Relaxed structures: BaInAs

Films of BaInAs were cut with (001) or (100) faces. Each has the bulk's composition, and bare surfaces. Indices refer to the conventional cell of the ordered crystal (Pnma). The in-plane lattice was held at the bulk's, and all atoms relaxed.

BaInAs (Pnma), relaxed in r2SCAN+SOC:
{"group": "Pnma", "cell": {"a": 7.942, "b": 5.063, "c": 9.617}, "sites": [["As", "4c", 0.1569, 0.25, 0.1777], ["Ba", "4c", 0.1334, 0.25, 0.8377], ["In", "4c", 0.0093, 0.75, 0.5766]]}

The (001) surface of BaInAs (Pnma), 9.5 Å film, relaxed in r2SCAN:
12
Lattice="7.9442 0 0 0 5.0639 0 0 0 21.0697" pbc="T T F"
In 0.186 3.798 6.298
Ba 4.968 1.266 7.131
As 2.724 3.798 7.39
As 6.666 3.798 8.731
Ba 1.059 1.266 9.058
In 4.065 3.798 9.736
In 3.879 1.266 11.334
Ba 6.886 3.798 12.012
As 1.279 1.266 12.338
As 5.22 1.266 13.68
Ba 2.976 3.798 13.938
In 7.758 1.266 14.772

The (001) surface of BaInAs (Pnma), 9.5 Å film, relaxed in PBEsol:
12
Lattice="7.8203 0 0 0 4.9833 0 0 0 21.0697" pbc="T T F"
In 0.16 3.737 6.327
Ba 4.907 1.246 7.176
As 2.69 3.737 7.4
As 6.571 3.737 8.764
Ba 1.048 1.246 9.068
In 3.991 3.737 9.745
In 3.83 1.246 11.325
Ba 6.772 3.737 12.002
As 1.249 1.246 12.306
As 5.13 1.246 13.669
Ba 2.913 3.737 13.894
In 7.661 1.246 14.743

The (001) surface of BaInAs (Pnma), 9.5 Å film, relaxed in r2SCAN+SOC:
12
Lattice="7.9427 0 0 0 5.0624 0 0 0 21.0697" pbc="T T F"
In 0.185 3.797 6.301
Ba 4.968 1.266 7.132
As 2.724 3.797 7.39
As 6.664 3.797 8.733
Ba 1.059 1.266 9.057
In 4.064 3.797 9.738
In 3.879 1.266 11.332
Ba 6.884 3.797 12.012
As 1.279 1.266 12.337
As 5.219 1.266 13.679
Ba 2.975 3.797 13.937
In 7.758 1.266 14.768

The (100) surface of BaInAs (Pnma), 7.8 Å film, relaxed in r2SCAN:
12
Lattice="5.0639 0 0 0 9.6213 0 0 0 19.3379" pbc="T T F"
Ba 3.798 3.449 6.615
As 3.798 6.491 6.578
In 3.798 8.802 7.619
In 1.266 0.641 7.755
As 1.266 3.097 8.658
Ba 1.266 6.384 8.692
Ba 3.798 1.574 10.646
As 3.798 7.907 10.679
In 3.798 5.451 11.583
In 1.266 3.992 11.719
Ba 1.266 8.26 12.723
As 1.266 1.68 12.76

The (100) surface of BaInAs (Pnma), 7.8 Å film, relaxed in PBEsol:
12
Lattice="4.9833 0 0 0 9.5309 0 0 0 19.3379" pbc="T T F"
As 3.737 6.409 6.614
Ba 3.737 3.398 6.683
In 3.737 8.709 7.694
In 1.246 0.65 7.785
As 1.246 3.101 8.727
Ba 1.246 6.325 8.716
Ba 3.737 1.56 10.622
As 3.737 7.866 10.611
In 1.246 3.943 11.644
In 3.737 5.416 11.552
As 1.246 1.644 12.724
Ba 1.246 8.164 12.655

The (100) surface of BaInAs (Pnma), 7.8 Å film, relaxed in r2SCAN+SOC:
12
Lattice="5.0624 0 0 0 9.6172 0 0 0 19.3379" pbc="T T F"
Ba 3.797 3.445 6.615
As 3.797 6.488 6.576
In 3.797 8.801 7.613
In 1.266 0.641 7.749
As 1.266 3.094 8.659
Ba 1.266 6.382 8.692
Ba 3.797 1.574 10.646
As 3.797 7.902 10.679
In 3.797 5.45 11.589
In 1.266 3.992 11.724
Ba 1.266 8.254 12.722
As 1.266 1.68 12.761
